Relaxed structures: Na2WO4

In Na2WO4, one W atom in 4 was replaced by Nb or Ta. All runs used one cell of 28 atoms, in which the atoms and the lattice relaxed.

Na2WO4 (I41/amd), relaxed in r2SCAN (VASP):
{"group": "I4_1/amd", "origin": 2, "cell": {"a": 6.421, "c": 9.085}, "sites": [["Na", "8d", 0, 0, 0.5], ["O", "16h", 0, 0.0219, 0.761], ["W", "4a", 0, 0.25, 0.875]]}

Na2WO4 (started in I41/amd), relaxed in PBEsol (VASP):
{"group": "Fd-3m", "origin": 2, "cell": {"a": 9.122}, "sites": [["Na", "16c", 0, 0, 0], ["O", "32e", 0.0113, 0.0113, 0.7387], ["W", "8b", 0.125, 0.125, 0.625]]}

Nb substituting for W in Na2WO4 (I41/amd), 1 in 4, spin-polarized, relaxed in r2SCAN (VASP):
{"group": "P-4m2", "cell": {"a": 6.437, "c": 9.124}, "sites": [["Na", "4j", 0, 0.2519, 0.3747], ["Na", "4k", 0.2497, 0.5, 0.126], ["Nb", "1a", 0, 0, 0], ["O", "4j", 0, 0.2356, 0.1171], ["O", "4j", 0, 0.2728, 0.6361], ["O", "4k", 0.228, 0.5, 0.8633], ["O", "4k", 0.2725, 0.5, 0.3865], ["W", "1c", 0.5, 0.5, 0.5], ["W", "2g", 0, 0.5, 0.7497]]}

Nb substituting for W in Na2WO4 (I41/amd), 1 in 4, spin-polarized, relaxed in PBEsol (VASP):
{"group": "P-4m2", "cell": {"a": 6.46, "c": 9.16}, "sites": [["Na", "4j", 0, 0.251, 0.3744], ["Na", "4k", 0.249, 0.5, 0.1258], ["Nb", "1a", 0, 0, 0], ["O", "4j", 0, 0.234, 0.1171], ["O", "4j", 0, 0.2735, 0.6361], ["O", "4k", 0.2274, 0.5, 0.8626], ["O", "4k", 0.273, 0.5, 0.3869], ["W", "1c", 0.5, 0.5, 0.5], ["W", "2g", 0, 0.5, 0.7494]]}

Ta substituting for W in Na2WO4 (I41/amd), 1 in 4, spin-polarized, relaxed in r2SCAN (VASP):
{"group": "P-4m2", "cell": {"a": 6.446, "c": 9.122}, "sites": [["Na", "4j", 0, 0.252, 0.375], ["Na", "4k", 0.2501, 0.5, 0.126], ["O", "4j", 0, 0.2366, 0.1171], ["O", "4j", 0, 0.2727, 0.636], ["O", "4k", 0.2276, 0.5, 0.8631], ["O", "4k", 0.2727, 0.5, 0.3865], ["Ta", "1a", 0, 0, 0], ["W", "1c", 0.5, 0.5, 0.5], ["W", "2g", 0, 0.5, 0.7494]]}

Ta substituting for W in Na2WO4 (I41/amd), 1 in 4, spin-polarized, relaxed in PBEsol (VASP):
{"group": "P-4m2", "cell": {"a": 6.465, "c": 9.167}, "sites": [["Na", "4j", 0, 0.2513, 0.3748], ["Na", "4k", 0.2493, 0.5, 0.1261], ["O", "4j", 0, 0.2346, 0.1179], ["O", "4j", 0, 0.2734, 0.6361], ["O", "4k", 0.227, 0.5, 0.8625], ["O", "4k", 0.2731, 0.5, 0.3871], ["Ta", "1a", 0, 0, 0], ["W", "1c", 0.5, 0.5, 0.5], ["W", "2g", 0, 0.5, 0.7494]]}
